Relaxed structures: IrCo3Si4

In IrCo3Si4, one Ir atom in 4 was replaced by Fe, Cu or Au. All runs used one cell of 32 atoms, in which the atoms and the lattice relaxed.

IrCo3Si4 (R3), relaxed in r2SCAN+rVV10:
{"group": "R3", "cell": {"a": 6.326, "c": 7.781}, "sites": [["Co", "9b", 0.0307, 0.7695, 0.1162], ["Ir", "3a", 0, 0, 0.643], ["Si", "3a", 0, 0, 0.332], ["Si", "9b", 0.1022, 0.404, 0.5588]]}

Fe substituting for Ir in IrCo3Si4 (R3), 1 in 4, relaxed in r2SCAN:
{"group": "R3", "cell": {"a": 12.622, "c": 7.739}, "sites": [["Co", "9b", 0.0499, 0.2013, 0.4532], ["Co", "9b", 0.0504, 0.7032, 0.4497], ["Co", "9b", 0.1289, 0.0144, 0.1179], ["Co", "9b", 0.1533, 0.4504, 0.4485], ["Fe", "3a", 0, 0, 0.6439], ["Ir", "9b", 0.0004, 0.5001, 0.6421], ["Si", "3a", 0, 0, 0.3437], ["Si", "9b", 0.0164, 0.3855, 0.8925], ["Si", "9b", 0.0175, 0.8892, 0.8838], ["Si", "9b", 0.0358, 0.817, 0.2249], ["Si", "9b", 0.1665, 0.832, 0.665], ["Si", "9b", 0.1873, 0.7142, 0.2264]]}

Fe substituting for Ir in IrCo3Si4 (R3), 1 in 4, relaxed in PBEsol:
{"group": "R3", "cell": {"a": 12.624, "c": 7.736}, "sites": [["Co", "9b", 0.0498, 0.2013, 0.4531], ["Co", "9b", 0.0501, 0.703, 0.4499], ["Co", "9b", 0.1293, 0.0144, 0.118], ["Co", "9b", 0.1531, 0.4505, 0.4487], ["Fe", "3a", 0, 0, 0.6441], ["Ir", "9b", 0.0005, 0.5002, 0.6421], ["Si", "3a", 0, 0, 0.3436], ["Si", "9b", 0.0167, 0.3856, 0.8924], ["Si", "9b", 0.0177, 0.8892, 0.8839], ["Si", "9b", 0.0356, 0.8168, 0.2245], ["Si", "9b", 0.1667, 0.832, 0.6651], ["Si", "9b", 0.1876, 0.7144, 0.2264]]}

Fe substituting for Ir in IrCo3Si4 (R3), 1 in 4, relaxed in r2SCAN+rVV10:
{"group": "R3", "cell": {"a": 12.595, "c": 7.728}, "sites": [["Co", "9b", 0.05, 0.2012, 0.4531], ["Co", "9b", 0.0505, 0.7031, 0.4496], ["Co", "9b", 0.129, 0.0145, 0.1177], ["Co", "9b", 0.1531, 0.4503, 0.4485], ["Fe", "3a", 0, 0, 0.6441], ["Ir", "9b", 0.0004, 0.5001, 0.6424], ["Si", "3a", 0, 0, 0.3439], ["Si", "9b", 0.0164, 0.3854, 0.8925], ["Si", "9b", 0.0174, 0.8892, 0.8837], ["Si", "9b", 0.0358, 0.8171, 0.2249], ["Si", "9b", 0.1665, 0.832, 0.6652], ["Si", "9b", 0.1872, 0.7142, 0.2264]]}

Cu substituting for Ir in IrCo3Si4 (R3), 1 in 4, relaxed in r2SCAN:
{"group": "R3", "cell": {"a": 12.63, "c": 7.794}, "sites": [["Co", "9b", 0.0508, 0.7014, 0.4465], ["Co", "9b", 0.051, 0.1984, 0.4534], ["Co", "9b", 0.1315, 0.0164, 0.1174], ["Co", "9b", 0.159, 0.4556, 0.4463], ["Cu", "3a", 0, 0, 0.6485], ["Ir", "9b", 0.1645, 0.3336, 0.9763], ["Si", "3a", 0, 0, 0.339], ["Si", "9b", 0.0005, 0.501, 0.331], ["Si", "9b", 0.0141, 0.3845, 0.894], ["Si", "9b", 0.0173, 0.8849, 0.8946], ["Si", "9b", 0.0349, 0.8175, 0.2245], ["Si", "9b", 0.1834, 0.716, 0.2202]]}

Cu substituting for Ir in IrCo3Si4 (R3), 1 in 4, relaxed in PBEsol:
{"group": "R3", "cell": {"a": 12.632, "c": 7.788}, "sites": [["Co", "9b", 0.0508, 0.7013, 0.4469], ["Co", "9b", 0.0508, 0.1982, 0.4533], ["Co", "9b", 0.1317, 0.0163, 0.1173], ["Co", "9b", 0.1588, 0.4559, 0.4465], ["Cu", "3a", 0, 0, 0.6483], ["Ir", "9b", 0.1646, 0.3337, 0.9765], ["Si", "3a", 0, 0, 0.3384], ["Si", "9b", 0.0004, 0.5007, 0.3311], ["Si", "9b", 0.0143, 0.3845, 0.894], ["Si", "9b", 0.0175, 0.8848, 0.8942], ["Si", "9b", 0.0348, 0.8172, 0.2242], ["Si", "9b", 0.1836, 0.7159, 0.2205]]}

Cu substituting for Ir in IrCo3Si4 (R3), 1 in 4, relaxed in r2SCAN+rVV10:
{"group": "R3", "cell": {"a": 12.603, "c": 7.781}, "sites": [["Co", "9b", 0.0509, 0.1983, 0.4534], ["Co", "9b", 0.051, 0.7014, 0.4465], ["Co", "9b", 0.1316, 0.0166, 0.1174], ["Co", "9b", 0.1586, 0.4556, 0.4462], ["Cu", "3a", 0, 0, 0.6486], ["Ir", "9b", 0.1646, 0.3335, 0.9764], ["Si", "3a", 0, 0, 0.3392], ["Si", "9b", 0.0004, 0.5009, 0.3311], ["Si", "9b", 0.0141, 0.3844, 0.8939], ["Si", "9b", 0.0171, 0.8849, 0.8944], ["Si", "9b", 0.035, 0.8176, 0.2245], ["Si", "9b", 0.1834, 0.7159, 0.2203]]}

Au substituting for Ir in IrCo3Si4 (R3), 1 in 4, relaxed in r2SCAN:
{"group": "R3", "cell": {"a": 12.705, "c": 7.847}, "sites": [["Au", "3a", 0, 0, 0.6483], ["Co", "9b", 0.0515, 0.1998, 0.4488], ["Co", "9b", 0.0518, 0.7012, 0.4468], ["Co", "9b", 0.1326, 0.0164, 0.1163], ["Co", "9b", 0.1546, 0.451, 0.4481], ["Ir", "9b", 0.1649, 0.3335, 0.9761], ["Si", "3a", 0, 0, 0.3274], ["Si", "9b", 0.0024, 0.5009, 0.3308], ["Si", "9b", 0.0141, 0.3835, 0.8927], ["Si", "9b", 0.0146, 0.8797, 0.9024], ["Si", "9b", 0.0342, 0.8178, 0.2257], ["Si", "9b", 0.1788, 0.7195, 0.2205]]}

Au substituting for Ir in IrCo3Si4 (R3), 1 in 4, relaxed in PBEsol:
{"group": "R3", "cell": {"a": 12.704, "c": 7.84}, "sites": [["Au", "3a", 0, 0, 0.6474], ["Co", "9b", 0.0512, 0.1997, 0.4489], ["Co", "9b", 0.0516, 0.7011, 0.4472], ["Co", "9b", 0.1327, 0.0162, 0.1161], ["Co", "9b", 0.1547, 0.4516, 0.4484], ["Ir", "9b", 0.1651, 0.3337, 0.9764], ["Si", "3a", 0, 0, 0.3268], ["Si", "9b", 0.0024, 0.5008, 0.331], ["Si", "9b", 0.0143, 0.3835, 0.8927], ["Si", "9b", 0.0151, 0.88, 0.9015], ["Si", "9b", 0.0341, 0.8174, 0.2256], ["Si", "9b", 0.179, 0.7193, 0.2208]]}

Au substituting for Ir in IrCo3Si4 (R3), 1 in 4, relaxed in r2SCAN+rVV10:
{"group": "R3", "cell": {"a": 12.676, "c": 7.835}, "sites": [["Au", "3a", 0, 0, 0.6485], ["Co", "9b", 0.0515, 0.1997, 0.4488], ["Co", "9b", 0.0518, 0.701, 0.4468], ["Co", "9b", 0.1327, 0.0165, 0.1162], ["Co", "9b", 0.1544, 0.4511, 0.448], ["Ir", "9b", 0.165, 0.3336, 0.9763], ["Si", "3a", 0, 0, 0.3276], ["Si", "9b", 0.0024, 0.5009, 0.3309], ["Si", "9b", 0.014, 0.3834, 0.8927], ["Si", "9b", 0.0146, 0.8798, 0.9022], ["Si", "9b", 0.0342, 0.8178, 0.2257], ["Si", "9b", 0.1788, 0.7193, 0.2204]]}
